NiCu6 (C2/m)

The starting structure is that of Cu (Fm-3m), with 1/7 of the Cu replaced by Ni in one ordered arrangement.

How was it computed?
Quantum ESPRESSO relaxed the cell in PBE, with GBRV 1.5 ultrasoft PBE pseudopotentials, cutoffs of 45 Ry for the orbitals and 360 Ry for the density, and Gaussian smearing of 0.1 eV. A copy was also relaxed with the machine-learned potential PET-OMat-S.

Computing times, on virtual CPUs of a shared server
Method | k-points | One run
PBE (Quantum ESPRESSO) | 16×16×5 | 5.6 min on 16 CPUs
MS2 (GPAW) | 16×16×5 | not given
PET-OMat-S | n/a | under 1 s on 1 CPU
One run is the wall time to compute the 7-atom cell from scratch, at fixed geometry with those k-points, plus any analysis of its bands, orbitals and charges, which differs between methods.

The density of states is a broadened average over interpolated bands, and can be 20% or more from the value at the Fermi level itself. The properties listed below are for a state with no moment on Ni.

Where are the atoms?
Monoclinic, C2/m (No. 12), with a = 8.450 Å, b = 2.557 Å, c = 7.625 Å, β = 95.6°
Ni 2b (0, 1/2, 0)
Cu 4i (0.072, 0, 0.282), 4i (0.358, 0, 0.429), 4i (0.788, 0, 0.141)

What does the calculation predict?
Property | PBE | PET-OMat-S
Formation energy (eV/atom) | 0.007 | 0.001
Volume per atom (Å³) | 11.71 | 11.60
Bulk modulus (GPa) | n/a | 153
Density of states at E_F (states/eV per atom) | 0.43 | n/a

It has no band gap in PBE, and the states at the Fermi level are mainly Ni d and Cu d.

What is known of its stability?
At 0 K, PET-OMat-S finds no imaginary vibration in a supercell of 28 atoms.